Relaxed structures: RhAg2In

One point defect at a time was put into RhAg2In: Rh vacancy; In-on-Rh antisite; Ag vacancy. The perfect cell has 32 atoms. Its lattice was held, and the atoms relaxed.

RhAg2In (P4/mmm), relaxed in r2SCAN (VASP):
{"group": "P4/mmm", "cell": {"a": 3.937, "c": 4.375}, "sites": [["Ag", "2e", 0, 0.5, 0.5], ["In", "1c", 0.5, 0.5, 0], ["Rh", "1a", 0, 0, 0]]}

RhAg2In (P4/mmm), relaxed in PBEsol (Quantum ESPRESSO):
{"group": "P4/mmm", "cell": {"a": 3.911, "c": 4.304}, "sites": [["Ag", "2e", 0, 0.5, 0.5], ["In", "1c", 0.5, 0.5, 0], ["Rh", "1a", 0, 0, 0]]}

A neutral Rh vacancy in RhAg2In (P4/mmm), 32-atom cell, relaxed in r2SCAN (VASP):
{"group": "I4/mmm", "cell": {"a": 11.136, "c": 8.75}, "sites": [["Ag", "16k", 0.1248, 0.3752, 0.25], ["Ag", "16m", 0.1249, 0.1249, 0.2509], ["In", "8i", 0, 0.2496, 0], ["In", "8j", 0, 0.2501, 0.5], ["Rh", "2b", 0, 0, 0.5], ["Rh", "4c", 0, 0.5, 0], ["Rh", "8h", 0.2454, 0.2454, 0]]}

A neutral Rh vacancy in RhAg2In (P4/mmm), 32-atom cell, relaxed in PBEsol (Quantum ESPRESSO):
{"group": "I4/mmm", "cell": {"a": 11.061, "c": 8.608}, "sites": [["Ag", "16k", 0.1249, 0.3751, 0.25], ["Ag", "16m", 0.1249, 0.1249, 0.2508], ["In", "8i", 0, 0.2488, 0], ["In", "8j", 0, 0.2502, 0.5], ["Rh", "2b", 0, 0, 0.5], ["Rh", "4c", 0, 0.5, 0], ["Rh", "8h", 0.2462, 0.2462, 0]]}

A neutral In-on-Rh antisite in RhAg2In (P4/mmm), 32-atom cell, relaxed in r2SCAN (VASP):
{"group": "I4/mmm", "cell": {"a": 11.136, "c": 8.75}, "sites": [["Ag", "16k", 0.1248, 0.3752, 0.25], ["Ag", "16m", 0.1263, 0.1263, 0.2514], ["In", "2a", 0, 0, 0], ["In", "8i", 0, 0.2633, 0], ["In", "8j", 0, 0.2498, 0.5], ["Rh", "2b", 0, 0, 0.5], ["Rh", "4c", 0, 0.5, 0], ["Rh", "8h", 0.2488, 0.2488, 0]]}

A neutral In-on-Rh antisite in RhAg2In (P4/mmm), 32-atom cell, relaxed in PBEsol (Quantum ESPRESSO):
{"group": "I4/mmm", "cell": {"a": 11.061, "c": 8.608}, "sites": [["Ag", "16k", 0.1248, 0.3752, 0.25], ["Ag", "16m", 0.1262, 0.1262, 0.2508], ["In", "2a", 0, 0, 0], ["In", "8i", 0, 0.2629, 0], ["In", "8j", 0, 0.2497, 0.5], ["Rh", "2b", 0, 0, 0.5], ["Rh", "4c", 0, 0.5, 0], ["Rh", "8h", 0.249, 0.249, 0]]}

A neutral Ag vacancy in RhAg2In (P4/mmm), 32-atom cell, relaxed in r2SCAN (VASP):
{"group": "Fmmm", "cell": {"a": 8.75, "b": 15.748, "c": 15.748}, "sites": [["Ag", "4a", 0, 0, 0], ["Ag", "8c", 0, 0.25, 0.25], ["Ag", "8h", 0, 0.2492, 0.5], ["Ag", "8i", 0, 0, 0.2502], ["Ag", "16m", 0, 0.1185, 0.3796], ["Ag", "16m", 0, 0.1258, 0.1242], ["In", "16k", 0.25, 0.1269, 0.25], ["In", "16o", 0.2448, 0.12, 0.5], ["Rh", "16j", 0.25, 0.25, 0.1228], ["Rh", "16n", 0.2453, 0, 0.1282]]}

A neutral Ag vacancy in RhAg2In (P4/mmm), 32-atom cell, relaxed in PBEsol (Quantum ESPRESSO):
{"group": "Fmmm", "cell": {"a": 8.608, "b": 15.643, "c": 15.643}, "sites": [["Ag", "4a", 0, 0, 0], ["Ag", "8c", 0, 0.25, 0.25], ["Ag", "8h", 0, 0.2495, 0.5], ["Ag", "8i", 0, 0, 0.2503], ["Ag", "16m", 0, 0.1191, 0.3792], ["Ag", "16m", 0, 0.1257, 0.1242], ["In", "16k", 0.25, 0.1268, 0.25], ["In", "16o", 0.2444, 0.1199, 0.5], ["Rh", "16j", 0.25, 0.25, 0.1228], ["Rh", "16n", 0.2456, 0, 0.128]]}
